Relaxed structures: IrRh2In4

The outermost plane of In on both faces of a (10-11) film of IrRh2In4 was replaced by Al, Ga or Pb. The film has 14 atoms in its cell. They relaxed, at the in-plane lattice that an earlier step gave it.

A (10-11) film of IrRh2In4, about 8 Å thick (on the ordered crystal's own axes), relaxed in PBEsol:
14
Lattice="7.6921 -0.0001 0 -1.3122 4.2971 0 0 0 19.7447" pbc="T T F"
In 5.271 3.958 6.521
Rh 1.298 0.396 7.211
In 3.808 1.163 7.464
Ir 6.407 1.957 7.934
In 1.32 2.752 8.429
Rh 3.902 3.54 8.875
In 0.092 0.028 9.488
In 4.976 1.519 10.256
Rh -0.146 2.304 10.87
In 2.436 3.093 11.316
Ir 5.04 3.888 11.811
In 1.26 0.385 12.281
Rh 3.77 1.151 12.533
In 6.177 1.886 13.224

A (10-11) film of IrRh2In4, about 8 Å thick (on the ordered crystal's own axes), relaxed in r2SCAN:
14
Lattice="7.6921 -0.0001 0 -1.3122 4.2971 0 0 0 19.7447" pbc="T T F"
In 5.26 3.955 6.491
Rh 1.295 0.396 7.18
In 3.806 1.162 7.439
Ir 6.394 1.952 7.909
In 1.31 2.749 8.417
Rh 3.889 3.537 8.874
In 0.09 0.027 9.48
In 4.978 1.52 10.265
Rh -0.134 2.308 10.871
In 2.446 3.096 11.328
Ir 5.054 3.892 11.836
In 1.262 0.385 12.306
Rh 3.773 1.152 12.564
In 6.187 1.889 13.254

A (10-11) film of IrRh2In4, about 8 Å thick (on the ordered crystal's own axes), with Al for the outermost In, relaxed in PBEsol:
14
Lattice="7.6921 -0.0001 0 -1.3122 4.2971 0 0 0 19.7022" pbc="T T F"
Al 5.362 3.986 6.867
Rh 1.255 0.383 7.188
In 3.806 1.162 7.38
Ir 6.384 1.949 7.867
In 1.319 2.752 8.387
Rh 3.916 3.545 8.794
In 0.121 0.037 9.514
In 4.947 1.511 10.188
Rh -0.16 2.3 10.908
In 2.437 3.093 11.315
Ir 5.064 3.895 11.835
In 1.262 0.385 12.322
Rh 3.813 1.164 12.514
Al 6.086 1.858 12.836

A (10-11) film of IrRh2In4, about 8 Å thick (on the ordered crystal's own axes), with Al for the outermost In, relaxed in r2SCAN:
14
Lattice="7.6921 -0.0001 0 -1.3122 4.2971 0 0 0 19.7022" pbc="T T F"
Al 5.353 3.984 6.865
Rh 1.25 0.382 7.155
In 3.804 1.162 7.35
Ir 6.37 1.945 7.844
In 1.311 2.749 8.374
Rh 3.906 3.542 8.792
In 0.124 0.038 9.508
In 4.944 1.51 10.194
Rh -0.15 2.303 10.91
In 2.445 3.095 11.329
Ir 5.078 3.899 11.859
In 1.264 0.386 12.353
Rh 3.818 1.166 12.547
Al 6.095 1.861 12.838

A (10-11) film of IrRh2In4, about 8 Å thick (on the ordered crystal's own axes), with Ga for the outermost In, relaxed in PBEsol:
14
Lattice="7.6921 -0.0001 0 -1.3122 4.2971 0 0 0 19.7022" pbc="T T F"
Ga 5.346 3.981 6.821
Rh 1.252 0.382 7.181
In 3.781 1.155 7.411
Ir 6.362 1.943 7.868
In 1.307 2.748 8.391
Rh 3.912 3.543 8.816
In 0.117 0.036 9.503
In 4.951 1.512 10.199
Rh -0.156 2.301 10.886
In 2.449 3.097 11.311
Ir 5.085 3.902 11.834
In 1.287 0.393 12.292
Rh 3.815 1.165 12.522
Ga 6.102 1.863 12.881

A (10-11) film of IrRh2In4, about 8 Å thick (on the ordered crystal's own axes), with Ga for the outermost In, relaxed in r2SCAN:
14
Lattice="7.6921 -0.0001 0 -1.3122 4.2971 0 0 0 19.7022" pbc="T T F"
Ga 5.333 3.977 6.814
Rh 1.246 0.381 7.144
In 3.777 1.153 7.382
Ir 6.345 1.938 7.847
In 1.298 2.745 8.373
Rh 3.9 3.54 8.82
In 0.12 0.037 9.494
In 4.947 1.511 10.208
Rh -0.144 2.305 10.883
In 2.458 3.1 11.329
Ir 5.103 3.907 11.856
In 1.291 0.394 12.32
Rh 3.821 1.167 12.558
Ga 6.115 1.867 12.888

A (10-11) film of IrRh2In4, about 8 Å thick (on the ordered crystal's own axes), with Pb for the outermost In, relaxed in PBEsol:
14
Lattice="7.6921 -0.0001 0 -1.3122 4.2971 0 0 0 19.7022" pbc="T T F"
Pb 5.235 3.947 6.196
Rh 1.208 0.369 7.259
In 3.744 1.143 7.406
Ir 6.39 1.951 7.869
In 1.275 2.738 8.459
Rh 3.884 3.535 8.713
In 0.021 0.006 9.52
In 5.047 1.541 10.182
Rh -0.129 2.31 10.989
In 2.481 3.106 11.243
Ir 5.058 3.893 11.833
In 1.323 0.404 12.297
Rh 3.86 1.179 12.443
Pb 6.213 1.897 13.506

A (10-11) film of IrRh2In4, about 8 Å thick (on the ordered crystal's own axes), with Pb for the outermost In, relaxed in r2SCAN:
14
Lattice="7.6921 -0.0001 0 -1.3122 4.2971 0 0 0 19.7022" pbc="T T F"
Pb 5.239 3.949 6.154
Rh 1.21 0.369 7.238
In 3.744 1.143 7.379
Ir 6.373 1.946 7.842
In 1.263 2.735 8.454
Rh 3.873 3.532 8.703
In 0.018 0.006 9.516
In 5.05 1.542 10.186
Rh -0.117 2.313 10.999
In 2.493 3.11 11.248
Ir 5.075 3.899 11.86
In 1.324 0.404 12.323
Rh 3.858 1.178 12.464
Pb 6.209 1.896 13.548
